Relaxed structures: BaF2

Hydrostatic pressure was applied to BaF2. The atoms and the lattice relaxed at each pressure.

BaF2 (Fm-3m), relaxed in PBEsol+D3(BJ) (VASP):
{"group": "Fm-3m", "cell": {"a": 6.09}, "sites": [["Ba", "4a", 0, 0, 0], ["F", "8c", 0.25, 0.25, 0.25]]}

BaF2 (Fm-3m), relaxed in LAK (VASP):
{"group": "Fm-3m", "cell": {"a": 6.22}, "sites": [["Ba", "4a", 0, 0, 0], ["F", "8c", 0.25, 0.25, 0.25]]}

BaF2 (Fm-3m), relaxed in PBE (CP2K):
{"group": "Fm-3m", "cell": {"a": 6.311}, "sites": [["Ba", "4a", 0, 0, 0], ["F", "8c", 0.25, 0.25, 0.25]]}

BaF2 (Fm-3m), at 2.5 GPa, relaxed in PBEsol (GPAW):
{"group": "Fm-3m", "cell": {"a": 6.088}, "sites": [["Ba", "4a", 0, 0, 0], ["F", "8c", 0.25, 0.25, 0.25]]}

BaF2 (Fm-3m), at 2.5 GPa, relaxed in PBEsol+D3(BJ) (VASP):
{"group": "Fm-3m", "cell": {"a": 6.02}, "sites": [["Ba", "4a", 0, 0, 0], ["F", "8c", 0.25, 0.25, 0.25]]}

BaF2 (Fm-3m), at 2.5 GPa, relaxed in LAK (VASP):
{"group": "Fm-3m", "cell": {"a": 6.146}, "sites": [["Ba", "4a", 0, 0, 0], ["F", "8c", 0.25, 0.25, 0.25]]}

BaF2 (Fm-3m), at 2.5 GPa, relaxed in PBE (CP2K):
{"group": "Fm-3m", "cell": {"a": 6.221}, "sites": [["Ba", "4a", 0, 0, 0], ["F", "8c", 0.25, 0.25, 0.25]]}

BaF2 (Fm-3m), at 5 GPa, relaxed in PBEsol (GPAW):
{"group": "Fm-3m", "cell": {"a": 6.023}, "sites": [["Ba", "4a", 0, 0, 0], ["F", "8c", 0.25, 0.25, 0.25]]}

BaF2 (Fm-3m), at 5 GPa, relaxed in PBEsol+D3(BJ) (VASP):
{"group": "Fm-3m", "cell": {"a": 5.96}, "sites": [["Ba", "4a", 0, 0, 0], ["F", "8c", 0.25, 0.25, 0.25]]}

BaF2 (Fm-3m), at 5 GPa, relaxed in LAK (VASP):
{"group": "Fm-3m", "cell": {"a": 6.083}, "sites": [["Ba", "4a", 0, 0, 0], ["F", "8c", 0.25, 0.25, 0.25]]}

BaF2 (Fm-3m), at 5 GPa, relaxed in PBE (CP2K):
{"group": "Fm-3m", "cell": {"a": 6.147}, "sites": [["Ba", "4a", 0, 0, 0], ["F", "8c", 0.25, 0.25, 0.25]]}

BaF2 (Fm-3m), at 7.5 GPa, relaxed in PBEsol (GPAW):
{"group": "Fm-3m", "cell": {"a": 5.968}, "sites": [["Ba", "4a", 0, 0, 0], ["F", "8c", 0.25, 0.25, 0.25]]}

BaF2 (Fm-3m), at 7.5 GPa, relaxed in PBEsol+D3(BJ) (VASP):
{"group": "Fm-3m", "cell": {"a": 5.908}, "sites": [["Ba", "4a", 0, 0, 0], ["F", "8c", 0.25, 0.25, 0.25]]}

BaF2 (Fm-3m), at 7.5 GPa, relaxed in LAK (VASP):
{"group": "Fm-3m", "cell": {"a": 6.029}, "sites": [["Ba", "4a", 0, 0, 0], ["F", "8c", 0.25, 0.25, 0.25]]}

BaF2 (Fm-3m), at 7.5 GPa, relaxed in PBE (CP2K):
{"group": "Fm-3m", "cell": {"a": 6.084}, "sites": [["Ba", "4a", 0, 0, 0], ["F", "8c", 0.25, 0.25, 0.25]]}

BaF2 (Fm-3m), at 10 GPa, relaxed in PBEsol (GPAW):
{"group": "Fm-3m", "cell": {"a": 5.919}, "sites": [["Ba", "4a", 0, 0, 0], ["F", "8c", 0.25, 0.25, 0.25]]}

BaF2 (Fm-3m), at 10 GPa, relaxed in PBEsol+D3(BJ) (VASP):
{"group": "Fm-3m", "cell": {"a": 5.862}, "sites": [["Ba", "4a", 0, 0, 0], ["F", "8c", 0.25, 0.25, 0.25]]}

BaF2 (Fm-3m), at 10 GPa, relaxed in LAK (VASP):
{"group": "Fm-3m", "cell": {"a": 5.98}, "sites": [["Ba", "4a", 0, 0, 0], ["F", "8c", 0.25, 0.25, 0.25]]}

BaF2 (Fm-3m), at 10 GPa, relaxed in PBE (CP2K):
{"group": "Fm-3m", "cell": {"a": 6.028}, "sites": [["Ba", "4a", 0, 0, 0], ["F", "8c", 0.25, 0.25, 0.25]]}
